Relaxed structures: Zr5Pb3Te

One point defect at a time was put into Zr5Pb3Te: Zr vacancy (8-fold site); Zr vacancy (7-fold site); Pb vacancy. The perfect cell has 36 atoms. Its lattice was held, and the atoms relaxed.

Zr5Pb3Te (P63/mcm), relaxed in r2SCAN:
{"group": "P6_3/mcm", "cell": {"a": 8.847, "c": 6.182}, "sites": [["Pb", "6g", 0, 0.3894, 0.75], ["Te", "2b", 0, 0, 0], ["Zr", "4d", "1/3", "2/3", 0], ["Zr", "6g", 0, 0.2767, 0.25]]}

Zr5Pb3Te (P63/mcm), relaxed in PBEsol:
{"group": "P6_3/mcm", "cell": {"a": 8.767, "c": 6.094}, "sites": [["Pb", "6g", 0, 0.3884, 0.75], ["Te", "2b", 0, 0, 0], ["Zr", "4d", "1/3", "2/3", 0], ["Zr", "6g", 0, 0.277, 0.25]]}

A neutral Zr vacancy (8-fold site) in Zr5Pb3Te (P63/mcm), 36-atom cell, relaxed in r2SCAN:
{"group": "P312", "cell": {"a": 8.847, "c": 12.365}, "sites": [["Pb", "6l", 0.001, 0.3902, 0.3752], ["Pb", "6l", 0.0127, 0.3988, 0.8787], ["Te", "1a", 0, 0, 0], ["Te", "1b", 0, 0, 0.5], ["Te", "2g", 0, 0, 0.2501], ["Zr", "1d", "1/3", "2/3", 0.5], ["Zr", "1e", "2/3", "1/3", 0], ["Zr", "1f", "2/3", "1/3", 0.5], ["Zr", "2h", "1/3", "2/3", 0.2494], ["Zr", "2i", "2/3", "1/3", 0.2506], ["Zr", "6l", 0.2775, 0.0024, 0.6251], ["Zr", "6l", 0.2816, 0.0122, 0.1274]]}

A neutral Zr vacancy (8-fold site) in Zr5Pb3Te (P63/mcm), 36-atom cell, relaxed in PBEsol:
{"group": "P312", "cell": {"a": 8.767, "c": 12.188}, "sites": [["Pb", "6l", 0.0007, 0.3891, 0.3752], ["Pb", "6l", 0.0132, 0.3981, 0.8791], ["Te", "1a", 0, 0, 0], ["Te", "1b", 0, 0, 0.5], ["Te", "2g", 0, 0, 0.2501], ["Zr", "1d", "1/3", "2/3", 0.5], ["Zr", "1e", "2/3", "1/3", 0], ["Zr", "1f", "2/3", "1/3", 0.5], ["Zr", "2h", "1/3", "2/3", 0.2496], ["Zr", "2i", "2/3", "1/3", 0.2501], ["Zr", "6l", 0.2777, 0.002, 0.6255], ["Zr", "6l", 0.2817, 0.0124, 0.1272]]}

A neutral Zr vacancy (7-fold site) in Zr5Pb3Te (P63/mcm), 36-atom cell, relaxed in r2SCAN:
{"group": "Amm2", "cell": {"a": 12.365, "b": 15.324, "c": 8.847}, "sites": [["Pb", "2a", 0, 0, 0.6072], ["Pb", "2b", 0.5, 0, 0.5901], ["Pb", "4c", 0.2509, 0, 0.3892], ["Pb", "4d", 0, 0.1947, 0.195], ["Pb", "4e", 0.5, 0.1895, 0.1984], ["Pb", "8f", 0.2505, 0.1942, 0.8053], ["Te", "4c", 0.1268, 0, 0.9968], ["Te", "4c", 0.3778, 0, 0.0068], ["Zr", "2a", 0, 0, 0.2735], ["Zr", "4c", 0.2582, 0, 0.7254], ["Zr", "4d", 0, 0.1372, 0.861], ["Zr", "4e", 0.5, 0.1358, 0.8588], ["Zr", "8f", 0.1246, 0.1673, 0.4992], ["Zr", "8f", 0.2484, 0.1372, 0.1397], ["Zr", "8f", 0.3742, 0.1689, 0.5032]]}

A neutral Zr vacancy (7-fold site) in Zr5Pb3Te (P63/mcm), 36-atom cell, relaxed in PBEsol:
{"group": "Amm2", "cell": {"a": 12.188, "b": 15.186, "c": 8.767}, "sites": [["Pb", "2a", 0, 0, 0.5899], ["Pb", "2b", 0.5, 0, 0.6078], ["Pb", "4c", 0.2481, 0, 0.3882], ["Pb", "4d", 0, 0.1886, 0.1979], ["Pb", "4e", 0.5, 0.1944, 0.1944], ["Pb", "8f", 0.2495, 0.1936, 0.8059], ["Te", "4c", 0.1217, 0, 0.0098], ["Te", "4c", 0.3729, 0, 0.9969], ["Zr", "2b", 0.5, 0, 0.2733], ["Zr", "4c", 0.2417, 0, 0.7252], ["Zr", "4d", 0, 0.1355, 0.8576], ["Zr", "4e", 0.5, 0.1372, 0.8609], ["Zr", "8f", 0.1259, 0.1693, 0.503], ["Zr", "8f", 0.2517, 0.1379, 0.1395], ["Zr", "8f", 0.3752, 0.1672, 0.499]]}

A neutral Pb vacancy in Zr5Pb3Te (P63/mcm), 36-atom cell, relaxed in r2SCAN:
{"group": "Amm2", "cell": {"a": 12.365, "b": 15.324, "c": 8.847}, "sites": [["Pb", "2a", 0, 0, 0.6102], ["Pb", "4c", 0.2539, 0, 0.3934], ["Pb", "4d", 0, 0.1948, 0.1937], ["Pb", "4e", 0.5, 0.1916, 0.192], ["Pb", "8f", 0.2509, 0.1945, 0.804], ["Te", "4c", 0.1251, 0, 0.0028], ["Te", "4c", 0.3774, 0, 0.9971], ["Zr", "2a", 0, 0, 0.2778], ["Zr", "2b", 0.5, 0, 0.3064], ["Zr", "4c", 0.2467, 0, 0.7256], ["Zr", "4d", 0, 0.1375, 0.8602], ["Zr", "4e", 0.5, 0.1372, 0.8522], ["Zr", "8f", 0.124, 0.1671, 0.4988], ["Zr", "8f", 0.251, 0.138, 0.1366], ["Zr", "8f", 0.3749, 0.167, 0.5005]]}

A neutral Pb vacancy in Zr5Pb3Te (P63/mcm), 36-atom cell, relaxed in PBEsol:
{"group": "Amm2", "cell": {"a": 12.188, "b": 15.186, "c": 8.767}, "sites": [["Pb", "2b", 0.5, 0, 0.6104], ["Pb", "4c", 0.248, 0, 0.3919], ["Pb", "4d", 0, 0.1918, 0.1906], ["Pb", "4e", 0.5, 0.1942, 0.1933], ["Pb", "8f", 0.2488, 0.1939, 0.805], ["Te", "4c", 0.1224, 0, 0.0033], ["Te", "4c", 0.3745, 0, 0.9999], ["Zr", "2a", 0, 0, 0.3062], ["Zr", "2b", 0.5, 0, 0.2764], ["Zr", "4c", 0.2496, 0, 0.7248], ["Zr", "4d", 0, 0.1353, 0.85], ["Zr", "4e", 0.5, 0.1379, 0.8598], ["Zr", "8f", 0.1252, 0.1664, 0.5004], ["Zr", "8f", 0.2499, 0.1382, 0.1373], ["Zr", "8f", 0.3756, 0.1672, 0.4992]]}
